Crystal record: LiInTe2 (P3m1)

The starting structure is that of MgTe (P6_3mc), with Mg replaced by equal parts of Li and In in one ordered arrangement.

Method
Structure relaxed by PBE in the program GPAW. Also run on that structure: the hybrid HSE06 (VASP). Relaxed separately: the machine-learned potential PET-OMat-S+D3(BJ).

Computing times, on virtual CPUs of a shared server
Method | k-points | One run
PBE (GPAW) | 7×7×4 | 34 s on 2 CPUs
HSE06 (VASP) | 4×4×2 | not given
PET-OMat-S+D3(BJ) | n/a | under 1 s on 1 CPU
One run is the wall time to compute the 4-atom cell from scratch, at fixed geometry with those k-points, plus any analysis of its bands, orbitals and charges, which differs between methods.

Spin-orbit coupling is left out of the properties listed below, though the crystal holds Te.

Structure
data_LiInTe2
_symmetry_space_group_name_H-M 'P3m1'
_symmetry_Int_Tables_number 156
_cell_length_a 4.572
_cell_length_b 4.572
_cell_length_c 7.472
_cell_angle_alpha 90
_cell_angle_beta 90
_cell_angle_gamma 120
loop_
_atom_site_label
_atom_site_fract_x
_atom_site_fract_y
_atom_site_fract_z
Li1 0.3333 0.6667 0.9585
In1 0.6667 0.3333 0.5302
Te1 0.3333 0.6667 0.3583
Te2 0.6667 0.3333 0.8929

Li has 4 Te at 2.68 to 2.99 Å; In has 4 Te at 2.71 to 2.94 Å.

Stability
At 0 K, PBE in the program VASP finds no imaginary vibration at the zone centre.

Properties
Property | Method and value
Band gap (eV) | PBE gives 0.00, HSE06 gives 0.60
Formation energy (eV/atom) | PBE gives −0.574, PET-OMat-S+D3(BJ) gives −0.533
Volume per atom (Å³) | PBE gives 33.81, PET-OMat-S+D3(BJ) gives 31.80
Bulk modulus (GPa) | PET-OMat-S+D3(BJ) gives 26
Highest TO phonon at Γ (cm⁻¹) | PET-OMat-S+D3(BJ) gives 387

It has no band gap in PBE.

Experiment
A sample of this composition has been made, with a cell that fits I-42d (quoted by Reshak et al., 2016).